Cubic HfPt2Cu from first principles

This crystal was derived from HfPt2Zn (Fm-3m) by replacing Zn by Cu.

Structure relaxed by PBEsol in the program VASP. Relaxed separately: the machine-learned potential MACE-MPA-0.

Computing times, on virtual CPUs of a shared server
Method | k-points | One run
PBEsol (VASP) | 10×10×10 | 51 s on 1 CPU
MACE-MPA-0 | n/a | under 1 s on 1 CPU
One run is the wall time to compute the 4-atom cell from scratch, at fixed geometry with those k-points, plus any analysis of its bands, orbitals and charges, which differs between methods.

A machine-learned potential finds that this structure, once disturbed, distorts and gains at least 124 meV per atom. The density of states is a broadened average over interpolated bands, and can be 20% or more from the value at the Fermi level itself. The Fermi velocity is from interpolated bands, which at times puts it 10 to 20% too low.

data_HfPt2Cu
_symmetry_space_group_name_H-M 'Fm-3m'
_symmetry_Int_Tables_number 225
_cell_length_a 6.284
_cell_length_b 6.284
_cell_length_c 6.284
_cell_angle_alpha 90
_cell_angle_beta 90
_cell_angle_gamma 90
loop_
_atom_site_label
_atom_site_fract_x
_atom_site_fract_y
_atom_site_fract_z
Cu1 0 0 0
Hf1 0 0 0.5
Pt1 0.25 0.25 0.25

Formation energy (eV/atom): PBEsol gives −0.749, MACE-MPA-0 gives −0.788
Volume per atom (Å³): PBEsol gives 15.51, MACE-MPA-0 gives 16.00
Density of states at E_F (states/eV per atom): PBEsol gives 0.51
Highest phonon at Γ (cm⁻¹): PBEsol gives 158, MACE-MPA-0 gives 140
Mean Fermi velocity (10⁵ m/s): PBEsol gives 6.9

It has no band gap in PBEsol.

At 0 K, PBEsol finds no imaginary vibration at the zone centre, though MACE-MPA-0 finds it unstable against strain.